Monoclinic MgZrGa6 from first principles

MgZrGa6 was modelled from MgZrGa6 (P4/mmm) by rearranging the Mg and Zr atoms into a pattern of space group Cm.

Method
Our DFT code relaxed the cell in r2SCAN, with our DFT code's soft PAW datasets, plane waves to 500 eV, Gaussian smearing of 0.1 eV. A copy was also relaxed with PBEsol (our DFT code) and the machine-learned potential PET-OMAD-S.

Computing times, on virtual CPUs of a shared Intel Xeon server
Method | k-points | One run
r2SCAN (our DFT code) | 5×5×4 | 2 min on 16 CPUs
r2SCAN (GPAW) | 5×5×4 | not given
PBEsol (our DFT code) | 5×5×4 | 5 min on 8 CPUs
r2SCAN+D3(BJ)-ATM (our DFT code) | 5×5×4 | 6.7 min on 2 CPUs
HSE06 (our DFT code) | 5×5×4 | 5.2 min on 16 CPUs
PET-OMAD-S | n/a | under 1 s on 1 CPU
One run is the wall time to compute the 24-atom cell from scratch, at fixed geometry with those k-points, plus any analysis of its bands, orbitals and charges, which differs between methods.

Structure
The crystal is monoclinic, Cm (No. 8), with a = 11.877 Å, b = 8.104 Å, c = 9.090 Å, β = 108.9°. Its sites are Mg 2a (0.0011, 0, 0.002), 2a (0.3316, 0, 0.328), 2a (0.4986, 0, 0.000); Zr 2a (0.6683, 0, 0.666), 2a (0.1640, 0, 0.659), 2a (0.8355, 0, 0.343); Ga 4b (0.0809, 0.252, 0.836), 4b (0.4190, 0.249, 0.166), 4b (0.2518, 0.245, 0.499), 2a (0.2498, 0, 0.999), 2a (0.5793, 0, 0.327), 2a (0.9199, 0, 0.677), 2a (0.4165, 0, 0.667), 2a (0.7509, 0, 0.005), 2a (0.0837, 0, 0.326), 4b (0.3369, 0.248, 0.835), 4b (0.1644, 0.250, 0.166), 4b (0.4975, 0.244, 0.499).

Stability
At 0 K, PET-OMAD-S finds no imaginary vibration at the zone centre.

Properties
Method | Formation energy (eV/atom) | Volume per atom (Å³) | Bulk modulus (GPa)
r2SCAN | −0.248 | 17.25 | n/a
PBEsol | −0.289 | 17.05 | n/a
PET-OMAD-S | −0.304 | 16.89 | 82

It has no band gap in r2SCAN. It has none in HSE06 either.